Computed properties of MoBiAs (Cmc21)

This crystal was derived from MoPAs (Cmc21; itself made from WP2 by substitution) by replacing P by Bi.

The geometry is from r2SCAN (500 eV cutoff) under symmetry constraints. Values from PBEsol, the machine-learned potential PET-MAD-S 1.6 and the hybrid HSE06 follow a separate relaxation.

Computing times, on virtual CPUs of a shared AMD EPYC server
Method | k-points | One run
r2SCAN | 12×12×7 | 2.5 min on 1 CPU
PBEsol | 12×12×7 | 84 s on 1 CPU
r2SCAN+rVV10 | 12×12×7 | 82 s on 1 CPU
HSE06 | 11×11×7 | 61 s on 12 CPUs
HISS | 11×11×7 | 72 s on 12 CPUs
PET-MAD-S 1.6 | n/a | under 1 s on 1 CPU
One run is the wall time to compute the 6-atom cell from scratch, at fixed geometry with those k-points, plus any analysis of its bands, orbitals and charges, which differs between methods.

HSE06 tends to make a metal's bands too wide and its moments too large, so a GGA is often nearer to measurement. The density of states is a broadened average over interpolated bands, and can be 20% or more from the value at the Fermi level itself.

Orthorhombic, Cmc21 (No. 36), with a = 3.356 Å, b = 12.731 Å, c = 5.892 Å
Bi 4a (0, 0.0638, 0.874)
As 4a (0, 0.2107, 0.222)
Mo 4a (0, 0.6206, 0.487)

Property | r2SCAN | PBEsol | PET-MAD-S 1.6 | HSE06
Formation energy (eV/atom) | 0.223 | 0.180 | 0.202 | 0.209
Volume per atom (Å³) | 20.98 | 20.47 | 20.98 | 20.31
Bulk modulus (GPa) | n/a | n/a | 115 | n/a
Density of states at E_F (states/eV per atom) | 0.54 | 0.60 | n/a | n/a
Highest phonon at Γ (cm⁻¹) | 252 | 261 | 247 | n/a

It has no band gap in r2SCAN, and the states at the Fermi level are mainly Mo d.

At 0 K, r2SCAN finds no imaginary vibration at the zone centre, though PBEsol finds almost no stiffness against one strain. In r2SCAN it is unstable against its elements.